Relaxed structures: Mo3ReS8

The amount of Br in Mo3ReS8 was varied, by putting it in place of one S atom (site 1 of 4) in cells of 48, 24 and 12 atoms. In each cell the atoms and the lattice relaxed.

Br substituting for S (site 1 of 4) in Mo3ReS8 (Pmm2), 3.12% Br, relaxed in PBE+D3(BJ):
48
Lattice="-6.262 -0.0052 -5.4561 6.262 -0.0052 -5.4561 0 -12.132 -0.0118" pbc="T T T"
Br 0 -10.322 -9.111
S 0 -1.552 -9.098
Re 0 -6.064 -8.998
S -3.132 -7.705 -7.271
S 0 -7.686 -7.274
S 3.132 -7.705 -7.271
S -3.136 -4.429 -7.273
S 0 -4.434 -7.282
S 3.136 -4.429 -7.273
Mo -3.116 -0.03 -7.291
Mo 0 -0.018 -7.253
Mo 3.116 -0.03 -7.291
Mo -4.71 -6.065 -6.476
Mo -1.57 -6.061 -6.472
Mo 1.57 -6.061 -6.472
Mo 4.71 -6.065 -6.476
S -4.68 -10.587 -6.407
S -1.57 -10.583 -6.36
S 1.57 -10.583 -6.36
S 4.68 -10.587 -6.407
S -4.683 -1.6 -6.362
S -1.552 -1.603 -6.365
S 1.552 -1.603 -6.365
S 4.683 -1.6 -6.362
S -4.681 -7.567 -4.552
S -1.555 -7.579 -4.554
S 1.555 -7.579 -4.554
S 4.681 -7.567 -4.552
S -4.685 -4.553 -4.554
S 4.685 -4.553 -4.554
S -1.553 -4.548 -4.555
S 1.553 -4.548 -4.555
Mo -4.671 -0.018 -4.569
Mo 4.671 -0.018 -4.569
Mo -1.56 -0.029 -4.544
Mo 1.56 -0.029 -4.544
S -3.11 -10.579 -3.658
S 3.11 -10.579 -3.658
S -3.137 -1.603 -3.652
S 3.137 -1.603 -3.652
S 0 -10.584 -3.643
S 0 -1.608 -3.632
Re -3.112 -6.061 -3.528
Re 0 -6.064 -3.509
Re 3.112 -6.061 -3.528
S 0 -7.72 -1.809
S 0 -4.408 -1.813
Mo 0 -0.027 -1.819

Br substituting for S (site 1 of 4) in Mo3ReS8 (Pmm2), 6.25% Br, relaxed in PBE+D3(BJ):
24
Lattice="-6.2717 0 0 3.1358 0.0072 5.4604 0 12.1796 0.0164" pbc="T T T"
S -4.706 4.597 0.922
S -1.566 4.597 0.922
S -4.71 7.618 0.92
S -1.561 7.618 0.92
Mo -4.688 12.138 0.91
Mo -1.583 12.138 0.91
S -3.136 1.537 1.812
Br 0 1.83 1.815
S -3.136 10.562 1.813
S 0 10.6 1.833
Re -3.136 6.11 1.931
Re 0 6.106 1.959
Mo -3.136 12.139 3.643
S -3.136 4.476 3.654
S 0 4.467 3.67
S -3.136 7.735 3.653
S 0 7.754 3.661
Mo 0 12.143 3.667
S -1.573 1.537 4.54
S 1.573 1.537 4.54
Mo -1.562 6.113 4.461
Mo 1.562 6.113 4.461
S -1.556 10.568 4.57
S 1.556 10.568 4.57

Br substituting for S (site 1 of 4) in Mo3ReS8 (Pmm2), 12.5% Br, relaxed in PBE+D3(BJ):
12
Lattice="-3.1473 0 0 0 -0.0133 -5.4546 0 -12.3583 -0.0302" pbc="T T T"
S -1.574 -4.628 -4.551
S -1.574 -7.656 -4.548
Mo -1.574 -0.122 -4.538
Br 0 -10.524 -3.677
S 0 -1.677 -3.678
Re 0 -6.14 -3.541
Mo 0 -0.121 -1.858
S 0 -7.769 -1.808
S 0 -4.516 -1.821
S -1.574 -10.917 -0.956
Mo -1.574 -6.134 -1.005
S -1.574 -1.668 -0.898
